Relaxed structures: ZrTiCuIn

In ZrTiCuIn, every Cu atom was replaced by Li, Pd or Ag. Each began in the structure of ZrTiCuIn, and the atoms and the lattice relaxed within its symmetry.

ZrTiAgIn (P4mm), held on the lattice of ZrTiCuIn, relaxed in PBEsol:
{"group": "P4mm", "cell": {"a": 3.014, "c": 7.706}, "sites": [["Ag", "1b", 0.5, 0.5, 0.2399], ["In", "1b", 0.5, 0.5, 0.7085], ["Ti", "1a", 0, 0, 0.4616], ["Zr", "1a", 0, 0, 0.9823]]}
